Relaxed structures: HfTi2N3

Biaxial strain was applied to HfTi2N3 in the (001) plane. Positive strain is tensile. Indices refer to the conventional cell of the ordered crystal (C2/m). On the cubic axes of the simpler crystal in which Ti and Hf aren't told apart, (001) is of the type {331}. The atoms and the rest of the lattice relaxed, so that the only stress is the imposed one.

HfTi2N3 (C2/m), relaxed in PBEsol (VASP):
{"group": "C2/m", "cell": {"a": 13.303, "b": 3.058, "c": 6.092, "beta": 103.03}, "sites": [["Hf", "4i", 0.1631, 0.5, 0.3267], ["N", "4i", 0.0028, 0.5, 0.7514], ["N", "4i", 0.1655, 0, 0.5883], ["N", "4i", 0.1672, 0, 0.0751], ["Ti", "2a", 0, 0, 0], ["Ti", "2c", 0, 0, 0.5], ["Ti", "4i", 0.1611, 0.5, 0.8333]]}

HfTi2N3 (C2/m), -3% biaxial strain in the (001) plane, relaxed in PBEsol (VASP):
{"group": "C2/m", "cell": {"a": 12.904, "b": 2.966, "c": 6.196, "beta": 102.06}, "sites": [["Hf", "4i", 0.1641, 0.5, 0.3273], ["N", "4i", 0.0035, 0.5, 0.7524], ["N", "4i", 0.1647, 0, 0.5892], ["N", "4i", 0.1671, 0, 0.0743], ["Ti", "2a", 0, 0, 0], ["Ti", "2c", 0, 0, 0.5], ["Ti", "4i", 0.1628, 0.5, 0.8353]]}

HfTi2N3 (C2/m), -1.5% biaxial strain in the (001) plane, relaxed in PBEsol (VASP):
{"group": "C2/m", "cell": {"a": 13.103, "b": 3.012, "c": 6.142, "beta": 102.55}, "sites": [["Hf", "4i", 0.1637, 0.5, 0.327], ["N", "4i", 0.0031, 0.5, 0.7519], ["N", "4i", 0.1651, 0, 0.5888], ["N", "4i", 0.1672, 0, 0.0747], ["Ti", "2a", 0, 0, 0], ["Ti", "2c", 0, 0, 0.5], ["Ti", "4i", 0.1621, 0.5, 0.8344]]}

HfTi2N3 (C2/m), +1.5% biaxial strain in the (001) plane, relaxed in PBEsol (VASP):
{"group": "C2/m", "cell": {"a": 13.502, "b": 3.104, "c": 6.044, "beta": 103.46}, "sites": [["Hf", "4i", 0.1625, 0.5, 0.3264], ["N", "4i", 0.0024, 0.5, 0.751], ["N", "4i", 0.1659, 0, 0.588], ["N", "4i", 0.1671, 0, 0.0755], ["Ti", "2a", 0, 0, 0], ["Ti", "2c", 0, 0, 0.5], ["Ti", "4i", 0.16, 0.5, 0.8322]]}

HfTi2N3 (C2/m), +3% biaxial strain in the (001) plane, relaxed in PBEsol (VASP):
{"group": "C2/m", "cell": {"a": 13.702, "b": 3.149, "c": 5.999, "beta": 103.84}, "sites": [["Hf", "4i", 0.1619, 0.5, 0.3261], ["N", "4i", 0.002, 0.5, 0.7507], ["N", "4i", 0.1663, 0, 0.5879], ["N", "4i", 0.1667, 0, 0.0756], ["Ti", "2a", 0, 0, 0], ["Ti", "2c", 0, 0, 0.5], ["Ti", "4i", 0.1584, 0.5, 0.8309]]}

HfTi2N3 (C2/m), +3% biaxial strain in the (001) plane, other dimensions held, relaxed in PBEsol (VASP):
{"group": "C2/m", "cell": {"a": 13.702, "b": 3.149, "c": 6.101, "beta": 103.41}, "sites": [["Hf", "4i", 0.1621, 0.5, 0.3258], ["N", "4i", 0.0018, 0.5, 0.7508], ["N", "4i", 0.1663, 0, 0.5871], ["N", "4i", 0.1665, 0, 0.076], ["Ti", "2a", 0, 0, 0], ["Ti", "2c", 0, 0, 0.5], ["Ti", "4i", 0.1578, 0.5, 0.8311]]}
